Ru2VO6 (P42/mnm)

This crystal was built from Ta2VO6 (P42/mnm) by replacing Ta by Ru.

How was it computed?
r2SCAN: meta-GGA DFT (our DFT code), gave the structure
HSE06: hybrid DFT (our DFT code), relaxed for itself
PBEsol: plane-wave DFT (our DFT code), relaxed for itself
PET-OMat-S: machine-learned potential, relaxed for itself

Computing times, on virtual CPUs of a shared AMD EPYC server
Method | k-points | One run
r2SCAN (our DFT code) | 7×7×4 | 53 s on 1 CPU
PBEsol (our DFT code) | 7×7×4 | 38 s on 1 CPU
r2SCAN (our DFT code, second run) | 7×7×4 | 45 s on 1 CPU
MVS (VASP) | 7×7×4 | not given
HSE06 (our DFT code) | 7×7×4 | 41 s on 8 CPUs
HISS (our DFT code) | 7×7×4 | 43 s on 8 CPUs
PET-OMat-S | n/a | under 1 s on 1 CPU
PBEsol+DMFT (w2dynamics) | 8×8×4 | not given
One run is the wall time to compute the 18-atom cell from scratch, at fixed geometry with those k-points, plus any analysis of its bands, orbitals and charges, which differs between methods. DMFT's k-points and times are for primitive cells, which can have fewer atoms, and one run covers its bands and all the iterations of its loop.

HSE06 tends to make a metal's bands too wide and its moments too large, so a GGA is often nearer to measurement. The density of states is a broadened average over interpolated bands, and can be 20% or more from the value at the Fermi level itself.

Where are the atoms?
The crystal is tetragonal, P42/mnm (No. 136), with a = 4.595 Å, c = 8.645 Å. Its sites are O 4f (0.291, 0.291, 0), 8j (0.298, 0.298, 0.342); V 2a (0, 0, 0); Ru 4e (0, 0, 0.331).

What is known of its stability?
At 0 K, PBEsol finds it unstable, with imaginary vibration at the zone centre (down to 193i cm⁻¹).

What does the calculation predict?
Property | r2SCAN | HSE06 | PBEsol | PET-OMat-S
Formation energy (eV/atom) | −1.635 | −1.423 | −1.548 | n/a
Volume per atom (Å³) | 10.14 | 9.98 | 10.01 | 10.61
Bulk modulus (GPa) | 278 | 296 | 279 | 217
Density of states within 0.4 eV of E_F (states/eV per atom) | 0.58 | 0.26 | 0.56 | n/a
Shear modulus (GPa) | 103 | 108 | n/a | 100
Debye temperature from elasticity (K) | 622 | 636 | n/a | 614
Highest phonon at Γ (cm⁻¹) | n/a | 733 | 729 | 629

It has no band gap in r2SCAN, and the states at the Fermi level are mainly Ru d and O p. It has none in HSE06 or HISS either. Dynamical mean-field theory (PBEsol+DMFT in w2dynamics; U = 4.8 eV and J = 0.62 eV on Ru d; U = 5.8 eV and J = 0.64 eV on V d; a static U of 8 eV on O p) describes the paramagnet at 600 K. Such results depend on U and J, and some true Mott insulators stay metals. The paramagnet is a Fermi liquid. It has a mass enhancement of 1.5 and no large unscreened d moment.